Crystal record: AgCuCl6 (P312)

AgCuCl6 was derived from AgCuF6 (P312) by replacing F by Cl.

Method
We optimised the atoms and lattice with plane-wave r2SCAN in VASP, keeping the symmetry. For comparison we relaxed it with PBEsol (VASP), the machine-learned potential PET-MAD-S 1.6 and vdW-DF2 (VASP).

Computing times, on virtual CPUs of a shared Intel Xeon server
Method | k-points | One run
r2SCAN (VASP) | 8×8×7 | not given
PBEsol (VASP) | 8×8×7 | not given
vdW-DF2 (VASP) | 8×8×7 | not given
HSE06 (VASP) | 4×4×4 | not given
PET-MAD-S 1.6 | n/a | under 1 s on 1 CPU
PBEsol+DMFT (w2dynamics) | 6×6×6 | 8.8 min on 8 CPUs
One run is the wall time to compute the 8-atom cell from scratch, at fixed geometry with those k-points, plus any analysis of its bands, orbitals and charges, which differs between methods. DMFT's k-points and times are for primitive cells, which can have fewer atoms, and one run covers its bands and all the iterations of its loop.

A machine-learned potential finds that this structure, once disturbed, distorts and gains at least 105 meV per atom. vdW-DF2 is the second nonlocal van der Waals functional, made for molecules. The density of states is a broadened average over interpolated bands, and can be 20% or more from the value at the Fermi level itself.

Properties
Method | Formation energy (eV/atom) | Volume per atom (Å³) | Bulk modulus (GPa) | Density of states at E_F (states/eV per atom)
r2SCAN | −0.309 | 21.26 | n/a | 0.88
PBEsol | −0.236 | 20.41 | n/a | 0.94
PET-MAD-S 1.6 | −0.341 | 21.47 | 38 | n/a
vdW-DF2 | −0.420 | 23.35 | n/a | 1.43

It has no band gap in r2SCAN, and the states at the Fermi level are mainly Cl p. Dynamical mean-field theory (PBEsol+DMFT in w2dynamics; U = 9.4 eV and J = 0.98 eV on Cu d; a static U of 4 eV on Cl p) describes the paramagnet at 600 K. Such results depend on U and J, and some true Mott insulators stay metals. The paramagnet is a semimetal, or has a gap too narrow to survive at this temperature. It has no large unscreened d moment.

Stability
At 0 K, PET-MAD-S 1.6 finds it unstable, with imaginary vibration in a supercell of 64 atoms (down to 35i cm⁻¹).

Structure
The crystal is trigonal (P312). Its primitive cell in extended XYZ format, in Å:
8
Lattice="5.9221 0 0 -2.9611 5.1287 0 0 0 5.5998" pbc="T T T"
Cl -0.978 1.783 1.452
Cl 1.906 3.391 1.452
Cl -0.928 5.084 1.452
Cl 0.928 5.084 4.148
Cl 0.978 1.783 4.148
Cl -1.906 3.391 4.148
Cu 0 3.419 2.8
Ag 0 0 0